Relaxed structures: BaCuSF

In BaCuSF, every Cu atom was replaced by Ag or Au. Each began in the structure of BaCuSF, and the atoms and the lattice relaxed within its symmetry.

BaCuSF (P4/nmm), relaxed in PBEsol (VASP):
{"group": "P4/nmm", "origin": 2, "cell": {"a": 4.036, "c": 8.953}, "sites": [["Ba", "2c", 0.25, 0.25, 0.8197], ["Cu", "2b", 0.25, 0.75, 0.5], ["F", "2a", 0.25, 0.75, 0], ["S", "2c", 0.25, 0.25, 0.3557]]}

BaCuSF (P4/nmm), relaxed in LDA (GPAW):
{"group": "P4/nmm", "origin": 2, "cell": {"a": 3.993, "c": 8.884}, "sites": [["Ba", "2c", 0.25, 0.25, 0.8192], ["Cu", "2b", 0.25, 0.75, 0.5], ["F", "2a", 0.25, 0.75, 0], ["S", "2c", 0.25, 0.25, 0.3561]]}

BaCuSF (P4/nmm), relaxed in LAK (VASP):
{"group": "P4/nmm", "origin": 2, "cell": {"a": 4.141, "c": 9.176}, "sites": [["Ba", "2c", 0.25, 0.25, 0.8228], ["Cu", "2b", 0.25, 0.75, 0.5], ["F", "2a", 0.25, 0.75, 0], ["S", "2c", 0.25, 0.25, 0.3544]]}

BaCuSF (P4/nmm), relaxed in LDA+U (SIESTA):
{"group": "P4/nmm", "origin": 2, "cell": {"a": 4.032, "c": 8.822}, "sites": [["Ba", "2c", 0.25, 0.25, 0.8203], ["Cu", "2b", 0.25, 0.75, 0.5], ["F", "2a", 0.25, 0.75, 0], ["S", "2c", 0.25, 0.25, 0.3524]]}

BaAgSF (P4/nmm), relaxed in PBEsol (VASP):
{"group": "P4/nmm", "origin": 2, "cell": {"a": 4.191, "c": 9.168}, "sites": [["Ag", "2b", 0.25, 0.75, 0.5], ["Ba", "2c", 0.25, 0.25, 0.8313], ["F", "2a", 0.25, 0.75, 0], ["S", "2c", 0.25, 0.25, 0.325]]}

BaAgSF (P4/nmm), relaxed in LDA (GPAW):
{"group": "P4/nmm", "origin": 2, "cell": {"a": 4.15, "c": 9.068}, "sites": [["Ag", "2b", 0.25, 0.75, 0.5], ["Ba", "2c", 0.25, 0.25, 0.8306], ["F", "2a", 0.25, 0.75, 0], ["S", "2c", 0.25, 0.25, 0.3251]]}

BaAgSF (P4/nmm), relaxed in LAK (VASP):
{"group": "P4/nmm", "origin": 2, "cell": {"a": 4.299, "c": 9.554}, "sites": [["Ag", "2b", 0.25, 0.75, 0.5], ["Ba", "2c", 0.25, 0.25, 0.8374], ["F", "2a", 0.25, 0.75, 0], ["S", "2c", 0.25, 0.25, 0.3193]]}

BaAgSF (P4/nmm), relaxed in LDA+U (SIESTA):
{"group": "P4/nmm", "origin": 2, "cell": {"a": 4.17, "c": 9.028}, "sites": [["Ag", "2b", 0.25, 0.75, 0.5], ["Ba", "2c", 0.25, 0.25, 0.8314], ["F", "2a", 0.25, 0.75, 0], ["S", "2c", 0.25, 0.25, 0.3225]]}

BaAuSF (P4/nmm), unstable to distortion according to a learned potential, relaxed in LAK (VASP):
{"group": "P4/nmm", "origin": 2, "cell": {"a": 4.314, "c": 9.415}, "sites": [["Au", "2b", 0.25, 0.75, 0.5], ["Ba", "2c", 0.25, 0.25, 0.8354], ["F", "2a", 0.25, 0.75, 0], ["S", "2c", 0.25, 0.25, 0.3141]]}
